Cu5Co4Ni (P4/mmm)

Cu5Co4Ni was modelled from Fe5Co4Ni (P4/mmm; itself made from CoFe by substitution) by replacing Fe by Cu.

PBEsol: plane-wave DFT (VASP), gave the structure

Computing times, on virtual CPUs of a shared server
Method | k-points | One run
PBEsol (VASP) | 12×12×3 | 4.2 min on 12 CPUs
One run is the wall time to compute the 10-atom cell from scratch, at fixed geometry with those k-points, plus any analysis of its bands, orbitals and charges, which differs between methods.

A machine-learned potential finds that this structure, once disturbed, distorts and gains at least 84 meV per atom. The density of states is a broadened average over interpolated bands, and can be 20% or more from the value at the Fermi level itself. The spins were started parallel, and another order may lie lower.

data_Cu5Co4Ni
_symmetry_space_group_name_H-M 'P4/mmm'
_symmetry_Int_Tables_number 123
_cell_length_a 2.809
_cell_length_b 2.809
_cell_length_c 13.781
_cell_angle_alpha 90
_cell_angle_beta 90
_cell_angle_gamma 90
loop_
_atom_site_label
_atom_site_fract_x
_atom_site_fract_y
_atom_site_fract_z
Cu1 0 0 0.0997
Cu2 0 0 0.3002
Cu3 0 0 0.5
Co1 0.5 0.5 0.2011
Co2 0.5 0.5 0.3996
Ni1 0.5 0.5 0

Formation energy (eV/atom): PBEsol gives 0.237
Spin moment per atom (μB): PBEsol gives 0.61
Volume per atom (Å³): PBEsol gives 10.88
Density of states at E_F (states/eV per atom): PBEsol gives 0.97

It has no band gap in PBEsol, and the states at the Fermi level are mainly Co d. The force field EAM disagrees on the volume per atom, giving 11.69 Å³. The machine-learned potential MACE-MPA-0 has no result, as it relaxes the crystal to another structure.

In PBEsol it is unstable against its elements.